Relaxed structures: Li2BaSrSb2

One point defect at a time was put into Li2BaSrSb2: Sr-on-Li antisite; Sr-on-Ba antisite. The perfect cell has 24 atoms. Its lattice was held, and the atoms relaxed.

A neutral Sr-on-Li antisite in Li2BaSrSb2 (P-3m1), 24-atom cell, relaxed in r2SCAN:
{"group": "P3m1", "cell": {"a": 9.734, "c": 8.788}, "sites": [["Ba", "1c", "2/3", "1/3", 0.9923], ["Ba", "3d", 0.1615, 0.3231, 0.9978], ["Li", "1b", "1/3", "2/3", 0.7781], ["Li", "3d", 0.3318, 0.1659, 0.7058], ["Li", "3d", 0.5001, 0.0001, 0.2574], ["Sb", "1a", 0, 0, 0.7222], ["Sb", "1b", "1/3", "2/3", 0.2461], ["Sb", "3d", 0.001, 0.5005, 0.7407], ["Sb", "3d", 0.3515, 0.1757, 0.2615], ["Sr", "1a", 0, 0, 0.3509], ["Sr", "1c", "2/3", "1/3", 0.4974], ["Sr", "3d", 0.1861, 0.3721, 0.5078]]}

A neutral Sr-on-Li antisite in Li2BaSrSb2 (P-3m1), 24-atom cell, relaxed in PBEsol:
{"group": "P3m1", "cell": {"a": 9.663, "c": 8.535}, "sites": [["Ba", "1c", "2/3", "1/3", 0.993], ["Ba", "3d", 0.16, 0.32, 0.9977], ["Li", "1b", "1/3", "2/3", 0.7918], ["Li", "3d", 0.0003, 0.5001, 0.255], ["Li", "3d", 0.3309, 0.1654, 0.6953], ["Sb", "1a", 0, 0, 0.7265], ["Sb", "1b", "1/3", "2/3", 0.2388], ["Sb", "3d", 0.0007, 0.5004, 0.7441], ["Sb", "3d", 0.3519, 0.176, 0.2663], ["Sr", "1a", 0, 0, 0.3517], ["Sr", "1c", "2/3", "1/3", 0.5005], ["Sr", "3d", 0.187, 0.374, 0.5074]]}

A neutral Sr-on-Ba antisite in Li2BaSrSb2 (P-3m1), 24-atom cell, relaxed in r2SCAN:
{"group": "P-3m1", "cell": {"a": 9.734, "c": 8.788}, "sites": [["Ba", "3e", 0, 0.5, 0], ["Li", "2d", "1/3", "2/3", 0.2743], ["Li", "6i", 0.1659, 0.3317, 0.7289], ["Sb", "2d", "1/3", "2/3", 0.7335], ["Sb", "6i", 0.1653, 0.3306, 0.259], ["Sr", "1a", 0, 0, 0], ["Sr", "1b", 0, 0, 0.5], ["Sr", "3f", 0, 0.5, 0.5]]}

A neutral Sr-on-Ba antisite in Li2BaSrSb2 (P-3m1), 24-atom cell, relaxed in PBEsol:
{"group": "P-3m1", "cell": {"a": 9.663, "c": 8.535}, "sites": [["Ba", "3e", 0, 0.5, 0], ["Li", "2d", "1/3", "2/3", 0.2793], ["Li", "6i", 0.1659, 0.3318, 0.7249], ["Sb", "2d", "1/3", "2/3", 0.7328], ["Sb", "6i", 0.1654, 0.3309, 0.2595], ["Sr", "1a", 0, 0, 0], ["Sr", "1b", 0, 0, 0.5], ["Sr", "3f", 0, 0.5, 0.5]]}
